Relaxed structures: AlN

One point defect at a time was put into AlN: N vacancy; Al vacancy; H interstitial. The perfect cell has 54 atoms. Its lattice was held, and the atoms relaxed.

A neutral N vacancy in AlN (F-43m), 54-atom cell, spin-polarized, relaxed in r2SCAN:
{"group": "F-43m", "cell": {"a": 13.109}, "sites": [["Al", "4b", 0, 0, 0.5], ["Al", "16e", 0.1668, 0.1668, 0.1668], ["Al", "16e", 0.1668, 0.1668, 0.8332], ["Al", "24f", 0, 0, 0.1663], ["Al", "48h", 0, 0.1669, 0.6669], ["N", "16e", 0.0833, 0.0833, 0.9167], ["N", "16e", 0.0834, 0.0834, 0.5834], ["N", "24g", 0.0834, 0.25, 0.75], ["N", "48h", 0.0832, 0.0832, 0.2501]]}

A neutral Al vacancy in AlN (F-43m), 54-atom cell, spin-polarized, relaxed in r2SCAN:
{"group": "F-43m", "cell": {"a": 13.109}, "sites": [["Al", "16e", 0.1667, 0.1667, 0.3333], ["Al", "16e", 0.1667, 0.1667, 0.6667], ["Al", "24f", 0, 0, 0.3332], ["Al", "48h", 0.0018, 0.1672, 0.8328], ["N", "4d", 0.25, 0.25, 0.75], ["N", "16e", 0.0833, 0.0833, 0.4167], ["N", "16e", 0.0924, 0.0924, 0.0924], ["N", "24g", 0.0831, 0.25, 0.25], ["N", "48h", 0.0836, 0.0836, 0.7496]]}

A neutral H interstitial in AlN (F-43m), 54-atom cell, spin-polarized, relaxed in r2SCAN:
{"group": "R3m", "cell": {"a": 9.27, "c": 22.706}, "sites": [["Al", "3a", 0, 0, 0.3336], ["Al", "3a", 0, 0, 0.6675], ["Al", "3a", 0, 0, 0], ["Al", "9b", 0.0932, 0.5466, 0.2221], ["Al", "9b", 0.1104, 0.2209, 0.2222], ["Al", "9b", 0.1109, 0.2217, 0.8885], ["Al", "9b", 0.2213, 0.1106, 0.7771], ["Al", "9b", 0.2213, 0.4426, 0.1111], ["Al", "9b", 0.2218, 0.1109, 0.1111], ["Al", "18c", 0.0004, 0.3347, 0.667], ["H", "3a", 0, 0, 0.5325], ["N", "3a", 0, 0, 0.2504], ["N", "3a", 0, 0, 0.5782], ["N", "3a", 0, 0, 0.9165], ["N", "9b", 0.111, 0.2219, 0.1391], ["N", "9b", 0.111, 0.2221, 0.4727], ["N", "9b", 0.1111, 0.2222, 0.8051], ["N", "9b", 0.2213, 0.1106, 0.6932], ["N", "9b", 0.222, 0.111, 0.3615], ["N", "9b", 0.222, 0.111, 0.0278], ["N", "18c", 0.0021, 0.334, 0.917]]}

A neutral H interstitial in AlN (F-43m), 54-atom cell, spin-polarized, relaxed in PBE:
{"group": "R3m", "cell": {"a": 9.341, "c": 22.88}, "sites": [["Al", "3a", 0, 0, 0], ["Al", "3a", 0, 0, 0.3325], ["Al", "3a", 0, 0, 0.6663], ["Al", "9b", 0.1092, 0.5546, 0.2222], ["Al", "9b", 0.1106, 0.2212, 0.2229], ["Al", "9b", 0.1109, 0.2217, 0.8889], ["Al", "9b", 0.2131, 0.4262, 0.1112], ["Al", "9b", 0.2209, 0.1104, 0.7778], ["Al", "9b", 0.2217, 0.1108, 0.1115], ["Al", "18c", 0.0014, 0.3338, 0.6664], ["H", "3a", 0, 0, 0.468], ["N", "3a", 0, 0, 0.0835], ["N", "3a", 0, 0, 0.4221], ["N", "3a", 0, 0, 0.7496], ["N", "9b", 0.1106, 0.2213, 0.3068], ["N", "9b", 0.111, 0.222, 0.9722], ["N", "9b", 0.111, 0.222, 0.6385], ["N", "9b", 0.2219, 0.1109, 0.8609], ["N", "9b", 0.2222, 0.1111, 0.5273], ["N", "9b", 0.2222, 0.1111, 0.1949], ["N", "18c", 0.0007, 0.3356, 0.4163]]}
